Trigonal HfSn3Se4S4 from first principles

This crystal was built from HfSn3S8 (R-3m; itself made from SnS2 by substitution) by making a 1 + 1 superlattice of S and Se (0001) planes ({111} on the underlying cubic axes).

Method
We optimised the atoms and lattice with plane-wave r2SCAN in VASP, keeping the symmetry. We then ran the hybrid HSE06@PBE (GPAW) on the result. For comparison we relaxed it with PBEsol (VASP).

Computing times, on virtual CPUs of a shared server
Method | k-points | One run
r2SCAN (VASP) | 5×5×5 | not given
r2SCAN (GPAW) | 5×5×5 | 11 min on 8 CPUs
PBEsol (VASP) | 5×5×5 | not given
LAK (VASP) | 5×5×5 | not given
HSE06@PBE (GPAW) | 3×3×3 | 3.2 min on 4 CPUs
One run is the wall time to compute the 12-atom cell from scratch, at fixed geometry with those k-points, plus any analysis of its bands, orbitals and charges, which differs between methods.

The formation energy's elemental references include the S8 molecule.

Structure
data_HfSn3Se4S4
_symmetry_space_group_name_H-M 'R3m'
_symmetry_Int_Tables_number 160
_cell_length_a 7.574
_cell_length_b 7.574
_cell_length_c 18.358
_cell_angle_alpha 90
_cell_angle_beta 90
_cell_angle_gamma 120
loop_
_atom_site_label
_atom_site_fract_x
_atom_site_fract_y
_atom_site_fract_z
Se1 0.1684 0.3368 0.0834
S1 0 0 0.2455
S2 0.5084 0.0168 0.2508
Se2 0 0 0.75
Sn1 0.3328 0.1664 0.1684
Hf1 0 0 0.9966

Hf has 3 S at 2.53 and 3 Se at 2.72 Å; Sn has 3 S at 2.60 to 2.62 and 3 Se at 2.69 Å.

Stability
At 0 K, the machine-learned potential MACE-MPA-0 finds no imaginary vibration at the zone centre.

Properties
Band gap (eV): r2SCAN gives 0.54, HSE06@PBE gives 0.92, PBEsol gives 0.11
Formation energy (eV/atom): r2SCAN gives −0.715, PBEsol gives −0.602
Volume per atom (Å³): r2SCAN gives 25.33, PBEsol gives 24.57
Harmonic-mean electron mass (m_e): r2SCAN gives 0.388
Harmonic-mean hole mass (m_e): r2SCAN gives 0.52

In r2SCAN the gap is direct; the valence edge is mainly Se p.